Monoclinic ScIn3Ga2N6 from first principles

This crystal was derived from ScIn3Al2N6 (Cm; itself made from AlN by substitution) by replacing Al by Ga.

How was it computed?
The geometry is from PBEsol (VASP, 520 eV cutoff) under symmetry constraints. Single-point runs followed with the hybrid HSEsol (VASP). Values from the machine-learned potential PET-OMat-S follow a separate relaxation.

Computing times, on virtual CPUs of a shared server
Method | k-points | One run
PBEsol (VASP) | 7×7×3 | 4.2 min on 2 CPUs
SCAN (VASP) | 7×7×3 | 5.5 min on 4 CPUs
HSEsol (VASP) | 4×4×2 | 10 min on 16 CPUs
PET-OMat-S | n/a | under 1 s on 1 CPU
One run is the wall time to compute the 12-atom cell from scratch, at fixed geometry with those k-points, plus any analysis of its bands, orbitals and charges, which differs between methods.

Where are the atoms?
{"space_group": "Cm (No. 8)", "abc_angstrom": [12.511, 3.4, 8.093], "angles": [90, 105.22, 90], "sites": [["N", "2a", 0.7454, 0, 0.5876], ["N", "2a", 0.0079, 0, 0.662], ["N", "2a", 0.0794, 0, 0.281], ["N", "2a", 0.3369, 0, 0.3175], ["N", "2a", 0.3998, 0, 0.9106], ["N", "2a", 0.6874, 0, 0.9862], ["Ga", "2a", 0.226, 0, 0.4475], ["Ga", "2a", 0.8874, 0, 0.7728], ["Sc", "2a", 0.2794, 0, 0.0524], ["In", "2a", 0.613, 0, 0.7182], ["In", "2a", 0.9405, 0, 0.3933], ["In", "2a", 0.5568, 0, 0.1108]]}

What is known of its stability?
At 0 K, PET-OMat-S finds no imaginary vibration in a supercell of 24 atoms.

What does the calculation predict?
Property | Method and value
Band gap (eV) | PBEsol gives 0.78, HSEsol gives 1.86
Formation energy (eV/atom) | PBEsol gives −0.465, PET-OMat-S gives −0.390
Volume per atom (Å³) | PBEsol gives 13.84, PET-OMat-S gives 14.35
Bulk modulus (GPa) | PET-OMat-S gives 132

In PBEsol the gap is nearly direct; the valence edge is mainly N p.